Relaxed structures: YAsTe

Films of YAsTe with (001) faces were cut to different thicknesses. Each has the bulk's composition, and bare surfaces. Indices refer to the conventional cell of the ordered crystal (Pnma). On the tetragonal axes of the simpler crystal in which As and Te aren't told apart, (001) is of the type {100}. The in-plane lattice was held at the bulk's, and all atoms relaxed.

YAsTe (Pnma), relaxed in PBEsol:
{"group": "Pnma", "cell": {"a": 17.795, "b": 4.038, "c": 4.021}, "sites": [["As", "4c", 0.0003, 0.75, 0.256], ["Te", "4c", 0.1876, 0.75, 0.7455], ["Y", "4c", 0.1261, 0.25, 0.2448]]}

The (001) surface of YAsTe (Pnma), 4.0 Å film, relaxed in PBEsol:
12
Lattice="17.8045 0 0 0 4.0352 0 0 0 15.0918" pbc="T T F"
Te 4.871 1.009 5.738
Te 13.774 1.009 5.733
As 0.291 3.026 6.82
As 9.192 3.026 6.819
Y 6.296 3.026 7.359
Y 15.199 3.026 7.354
Y 2.605 1.009 7.738
Y 11.508 1.009 7.733
As 8.612 1.009 8.272
As 17.513 1.009 8.272
Te 4.03 3.026 9.359
Te 12.933 3.026 9.354

The (001) surface of YAsTe (Pnma), 4.0 Å film, relaxed in r2SCAN:
12
Lattice="18.3844 0 0 0 4.0531 0 0 0 15.0918" pbc="T T F"
Te 5.052 1.013 5.752
Te 14.244 1.013 5.752
As 0.273 3.04 6.818
As 9.465 3.04 6.818
Y 6.512 3.04 7.367
Y 15.704 3.04 7.367
Y 2.68 1.013 7.725
Y 11.872 1.013 7.725
As 8.919 1.013 8.274
As 18.112 1.013 8.274
Te 4.14 3.04 9.34
Te 13.333 3.04 9.34

The (001) surface of YAsTe (Pnma), 6.0 Å film, relaxed in PBEsol:
18
Lattice="17.8045 0 0 0 4.0352 0 0 0 17.0863" pbc="T T F"
Te 5.409 1.009 6.425
Te 14.316 1.009 6.43
Y 2.222 1.009 6.646
Y 11.124 1.009 6.64
As 0.152 3.026 6.63
As 9.054 3.026 6.623
As 0.047 1.009 8.547
As 8.949 1.009 8.539
Te 3.428 3.026 8.547
Y 6.578 3.026 8.539
Te 12.33 3.026 8.54
Y 15.481 3.026 8.547
Y 2.222 1.009 10.446
Y 11.125 1.009 10.44
As 0.152 3.026 10.463
As 9.054 3.026 10.456
Te 5.414 1.009 10.656
Te 14.312 1.009 10.662

The (001) surface of YAsTe (Pnma), 6.0 Å film, relaxed in r2SCAN:
18
Lattice="18.3844 0 0 0 4.0531 0 0 0 17.0863" pbc="T T F"
Te 5.479 1.013 6.253
Te 14.894 1.013 6.449
Y 11.414 1.013 6.506
As 9.311 3.04 6.472
As 0.219 3.04 6.736
Y 2.372 1.013 6.801
Te 12.728 3.04 8.327
As 9.24 1.013 8.426
Y 6.764 3.04 8.395
As 0.048 1.013 8.66
Y 15.956 3.04 8.691
Te 3.536 3.04 8.759
Y 11.564 1.013 10.285
As 9.411 3.04 10.35
Y 2.222 1.013 10.581
Te 5.702 1.013 10.637
As 0.118 3.04 10.614
Te 14.671 1.013 10.833

The (001) surface of YAsTe (Pnma), 8.0 Å film, relaxed in PBEsol:
24
Lattice="17.8045 0 0 0 4.0352 0 0 0 19.0807" pbc="T T F"
Te 5.131 1.009 5.869
Te 14.032 1.009 5.867
As 0.015 3.026 6.608
As 8.917 3.026 6.609
Y 2.363 1.009 6.968
Y 11.265 1.009 6.967
Y 6.243 3.026 7.82
Y 15.145 3.026 7.817
As 8.701 1.009 8.227
As 17.603 1.009 8.226
Te 3.205 3.026 8.912
Te 12.108 3.026 8.911
Te 5.697 1.009 10.17
Te 14.6 1.009 10.168
As 0.202 3.026 10.855
As 9.103 3.026 10.854
Y 2.66 1.009 11.264
Y 11.562 1.009 11.261
Y 6.54 3.026 12.113
Y 15.441 3.026 12.112
As 8.888 1.009 12.472
As 17.789 1.009 12.473
Te 3.772 3.026 13.214
Te 12.674 3.026 13.212

The (001) surface of YAsTe (Pnma), 8.0 Å film, relaxed in r2SCAN:
24
Lattice="18.3844 0 0 0 4.0531 0 0 0 19.0807" pbc="T T F"
Te 5.076 1.013 5.765
Te 14.268 1.013 5.766
As 9.104 3.04 6.38
As 18.296 3.04 6.381
Y 2.309 1.013 6.99
Y 11.501 1.013 6.99
Y 6.317 3.04 7.642
Y 15.51 3.04 7.643
As 8.831 1.013 7.979
As 18.023 1.013 7.98
Te 3.237 3.04 8.948
Te 12.429 3.04 8.949
Te 5.956 1.013 10.132
Te 15.147 1.013 10.132
As 0.361 3.04 11.101
As 9.554 3.04 11.102
Y 2.875 1.013 11.438
Y 12.067 1.013 11.439
Y 6.883 3.04 12.091
Y 16.075 3.04 12.091
As 0.088 1.013 12.7
As 9.28 1.013 12.701
Te 4.116 3.04 13.315
Te 13.308 3.04 13.315
